Relaxed structures: Gd2Si2O7

In Gd2Si2O7, every Gd atom was replaced by La or Dy. Each began in the structure of Gd2Si2O7, and the atoms and the lattice relaxed within its symmetry.

Gd2Si2O7 (C2/m), spin-polarized, relaxed in r2SCAN (VASP):
{"group": "C2/m", "cell": {"a": 6.978, "b": 9.119, "c": 4.75, "beta": 101.48}, "sites": [["Gd", "4g", 0, 0.3054, 0], ["O", "2c", 0, 0, 0.5], ["O", "4i", 0.1235, 0.5, 0.2862], ["O", "8j", 0.2358, 0.147, 0.2257], ["Si", "4i", 0.2165, 0, 0.4146]]}

Gd2Si2O7 (C2/m), spin-polarized, relaxed in MS1 (VASP):
{"group": "C2/m", "cell": {"a": 6.972, "b": 9.15, "c": 4.769, "beta": 101.67}, "sites": [["Gd", "4g", 0, 0.3067, 0], ["O", "2c", 0, 0, 0.5], ["O", "4i", 0.1231, 0.5, 0.288], ["O", "8j", 0.2345, 0.1468, 0.2239], ["Si", "4i", 0.2157, 0, 0.4129]]}

Gd2Si2O7 (C2/m), spin-polarized, relaxed in HSE06 (our DFT code):
{"group": "C2/m", "cell": {"a": 6.968, "b": 9.137, "c": 4.757, "beta": 101.59}, "sites": [["Gd", "4g", 0, 0.3063, 0], ["O", "2c", 0, 0, 0.5], ["O", "4i", 0.1238, 0.5, 0.288], ["O", "8j", 0.2347, 0.1465, 0.2246], ["Si", "4i", 0.2159, 0, 0.4133]]}

Gd2Si2O7 (C2/m), spin-polarized, relaxed in HSE12 (our DFT code):
{"group": "C2/m", "cell": {"a": 6.959, "b": 9.125, "c": 4.747, "beta": 101.55}, "sites": [["Gd", "4g", 0, 0.3062, 0], ["O", "2c", 0, 0, 0.5], ["O", "4i", 0.1241, 0.5, 0.288], ["O", "8j", 0.2348, 0.1464, 0.2249], ["Si", "4i", 0.2159, 0, 0.4135]]}

La2Si2O7 (C2/m), relaxed in PBEsol (our DFT code):
{"group": "C2/m", "cell": {"a": 7.234, "b": 9.453, "c": 4.767, "beta": 100.89}, "sites": [["La", "4g", 0, 0.303, 0], ["O", "2c", 0, 0, 0.5], ["O", "4i", 0.1323, 0.5, 0.2842], ["O", "8j", 0.2353, 0.1429, 0.2325], ["Si", "4i", 0.213, 0, 0.4185]]}

La2Si2O7 (C2/m), relaxed in MS1 (VASP):
{"group": "C2/m", "cell": {"a": 7.251, "b": 9.513, "c": 4.797, "beta": 101.03}, "sites": [["La", "4g", 0, 0.304, 0], ["O", "2c", 0, 0, 0.5], ["O", "4i", 0.134, 0.5, 0.2879], ["O", "8j", 0.2329, 0.1417, 0.2322], ["Si", "4i", 0.2111, 0, 0.4174]]}

La2Si2O7 (C2/m), relaxed in HSE12 (our DFT code):
{"group": "C2/m", "cell": {"a": 7.23, "b": 9.483, "c": 4.778, "beta": 100.9}, "sites": [["La", "4g", 0, 0.3041, 0], ["O", "2c", 0, 0, 0.5], ["O", "4i", 0.135, 0.5, 0.2883], ["O", "8j", 0.2332, 0.1412, 0.233], ["Si", "4i", 0.2112, 0, 0.4177]]}

Dy2Si2O7 (C2/m), spin-polarized, relaxed in r2SCAN (VASP):
{"group": "C2/m", "cell": {"a": 6.917, "b": 9.003, "c": 4.736, "beta": 101.59}, "sites": [["Dy", "4g", 0, 0.3058, 0], ["O", "2c", 0, 0, 0.5], ["O", "4i", 0.1218, 0.5, 0.2854], ["O", "8j", 0.2358, 0.1488, 0.2232], ["Si", "4i", 0.2172, 0, 0.4135]]}

Dy2Si2O7 (C2/m), spin-polarized, relaxed in MS1 (VASP):
{"group": "C2/m", "cell": {"a": 6.915, "b": 9.041, "c": 4.761, "beta": 101.79}, "sites": [["Dy", "4g", 0, 0.3072, 0], ["O", "2c", 0, 0, 0.5], ["O", "4i", 0.1216, 0.5, 0.2875], ["O", "8j", 0.2343, 0.1484, 0.2216], ["Si", "4i", 0.2163, 0, 0.4117]]}

Dy2Si2O7 (C2/m), spin-polarized, relaxed in HSE06 (our DFT code):
{"group": "C2/m", "cell": {"a": 6.907, "b": 9.026, "c": 4.742, "beta": 101.66}, "sites": [["Dy", "4g", 0, 0.3065, 0], ["O", "2c", 0, 0, 0.5], ["O", "4i", 0.1219, 0.5, 0.287], ["O", "8j", 0.235, 0.1482, 0.2224], ["Si", "4i", 0.217, 0, 0.4124]]}

Dy2Si2O7 (C2/m), spin-polarized, relaxed in HSE12 (our DFT code):
{"group": "C2/m", "cell": {"a": 6.898, "b": 9.016, "c": 4.732, "beta": 101.63}, "sites": [["Dy", "4g", 0, 0.3064, 0], ["O", "2c", 0, 0, 0.5], ["O", "4i", 0.1222, 0.5, 0.287], ["O", "8j", 0.2351, 0.148, 0.2227], ["Si", "4i", 0.217, 0, 0.4126]]}

La2Si2O7 (C2/m), held on the lattice of Gd2Si2O7, relaxed in PBEsol (our DFT code):
{"group": "C2/m", "cell": {"a": 6.947, "b": 9.084, "c": 4.75, "beta": 101.54}, "sites": [["La", "4g", 0, 0.293, 0], ["O", "2c", 0, 0, 0.5], ["O", "4i", 0.1289, 0.5, 0.2612], ["O", "8j", 0.2497, 0.3527, 0.7465], ["Si", "4i", 0.223, 0, 0.4333]]}

La2Si2O7 (C2/m), held on the lattice of Gd2Si2O7, relaxed in r2SCAN (VASP):
{"group": "C2/m", "cell": {"a": 6.978, "b": 9.119, "c": 4.75, "beta": 101.48}, "sites": [["La", "4g", 0, 0.293, 0], ["O", "2c", 0, 0, 0.5], ["O", "4i", 0.1317, 0.5, 0.2617], ["O", "8j", 0.2495, 0.1461, 0.255], ["Si", "4i", 0.2217, 0, 0.4342]]}

La2Si2O7 (C2/m), held on the lattice of Gd2Si2O7, relaxed in MS1 (VASP):
{"group": "C2/m", "cell": {"a": 6.972, "b": 9.152, "c": 4.769, "beta": 101.68}, "sites": [["La", "4g", 0, 0.2953, 0], ["O", "2c", 0, 0, 0.5], ["O", "4i", 0.1293, 0.5, 0.2683], ["O", "8j", 0.2462, 0.1456, 0.2498], ["Si", "4i", 0.2203, 0, 0.4301]]}

La2Si2O7 (C2/m), held on the lattice of Gd2Si2O7, relaxed in HSE06 (our DFT code):
{"group": "C2/m", "cell": {"a": 6.968, "b": 9.139, "c": 4.756, "beta": 101.6}, "sites": [["La", "4g", 0, 0.2957, 0], ["O", "2c", 0, 0, 0.5], ["O", "4i", 0.1302, 0.5, 0.2689], ["O", "8j", 0.246, 0.1454, 0.2496], ["Si", "4i", 0.2201, 0, 0.4297]]}

La2Si2O7 (C2/m), held on the lattice of Gd2Si2O7, relaxed in HSE12 (our DFT code):
{"group": "C2/m", "cell": {"a": 6.959, "b": 9.128, "c": 4.746, "beta": 101.56}, "sites": [["La", "4g", 0, 0.2954, 0], ["O", "2c", 0, 0, 0.5], ["O", "4i", 0.1306, 0.5, 0.2685], ["O", "8j", 0.2462, 0.1452, 0.2503], ["Si", "4i", 0.2202, 0, 0.4303]]}
